Relaxed structures: FePt3Ni12

One point defect at a time was put into FePt3Ni12: Ni vacancy (next to 2 Fe, 8 Ni and 2 Pt); Ni-on-Pt antisite (site 1 of 2). The perfect cell has 32 atoms. Its lattice was held, and the atoms relaxed.

A neutral Ni vacancy (next to 2 Fe, 8 Ni and 2 Pt) in FePt3Ni12 (I4/mmm), 32-atom cell, spin-polarized, relaxed in r2SCAN:
{"group": "C2/m", "cell": {"a": 7.213, "b": 14.355, "c": 7.213, "beta": 90.0}, "sites": [["Fe", "4i", 0.243, 0, 0.7428], ["Ni", "2a", 0, 0, 0], ["Ni", "2b", 0, 0.5, 0], ["Ni", "2d", 0, 0.5, 0.5], ["Ni", "4g", 0, 0.2518, 0], ["Ni", "4h", 0, 0.248, 0.5], ["Ni", "8j", 0.0037, 0.3774, 0.2508], ["Ni", "8j", 0.0048, 0.1224, 0.7482], ["Ni", "8j", 0.2481, 0.1226, 0.505], ["Ni", "8j", 0.249, 0.1225, 0.9965], ["Pt", "4i", 0.2471, 0, 0.2528], ["Pt", "8j", 0.2498, 0.251, 0.2501]]}

A neutral Ni vacancy (next to 2 Fe, 8 Ni and 2 Pt) in FePt3Ni12 (I4/mmm), 32-atom cell, spin-polarized, relaxed in PBEsol:
{"group": "C2/m", "cell": {"a": 7.154, "b": 14.276, "c": 7.154, "beta": 90.0}, "sites": [["Fe", "4i", 0.2447, 0, 0.7446], ["Ni", "2a", 0, 0, 0], ["Ni", "2b", 0, 0.5, 0], ["Ni", "2d", 0, 0.5, 0.5], ["Ni", "4g", 0, 0.251, 0], ["Ni", "4h", 0, 0.2487, 0.5], ["Ni", "8j", 0.004, 0.378, 0.2504], ["Ni", "8j", 0.0048, 0.122, 0.7483], ["Ni", "8j", 0.2482, 0.1223, 0.5049], ["Ni", "8j", 0.2491, 0.1216, 0.9961], ["Pt", "4i", 0.2452, 0, 0.2552], ["Pt", "8j", 0.2499, 0.2501, 0.7502]]}

A neutral Ni-on-Pt antisite (site 1 of 2) in FePt3Ni12 (I4/mmm), 32-atom cell, spin-polarized, relaxed in r2SCAN:
{"group": "Cmmm", "cell": {"a": 7.213, "b": 14.355, "c": 7.213}, "sites": [["Fe", "2b", 0, 0.5, 0], ["Fe", "2d", 0, 0, 0.5], ["Ni", "2a", 0, 0, 0], ["Ni", "8m", 0.25, 0.25, 0.2497], ["Ni", "8n", 0, 0.1206, 0.2481], ["Ni", "8n", 0, 0.3775, 0.2459], ["Ni", "8o", 0.2463, 0, 0.2463], ["Ni", "8p", 0.248, 0.1208, 0], ["Ni", "8q", 0.2458, 0.1224, 0.5], ["Pt", "2c", 0, 0.5, 0.5], ["Pt", "4i", 0, 0.2523, 0], ["Pt", "4j", 0, 0.2476, 0.5]]}

A neutral Ni-on-Pt antisite (site 1 of 2) in FePt3Ni12 (I4/mmm), 32-atom cell, spin-polarized, relaxed in PBEsol:
{"group": "Cmmm", "cell": {"a": 7.154, "b": 14.276, "c": 7.154}, "sites": [["Fe", "2b", 0, 0.5, 0], ["Fe", "2d", 0, 0, 0.5], ["Ni", "2a", 0, 0, 0], ["Ni", "8m", 0.25, 0.25, 0.2496], ["Ni", "8n", 0, 0.1201, 0.2487], ["Ni", "8n", 0, 0.3779, 0.2452], ["Ni", "8o", 0.2466, 0, 0.2464], ["Ni", "8p", 0.2484, 0.1203, 0], ["Ni", "8q", 0.245, 0.1219, 0.5], ["Pt", "2c", 0, 0.5, 0.5], ["Pt", "4i", 0, 0.2509, 0], ["Pt", "4j", 0, 0.2491, 0.5]]}
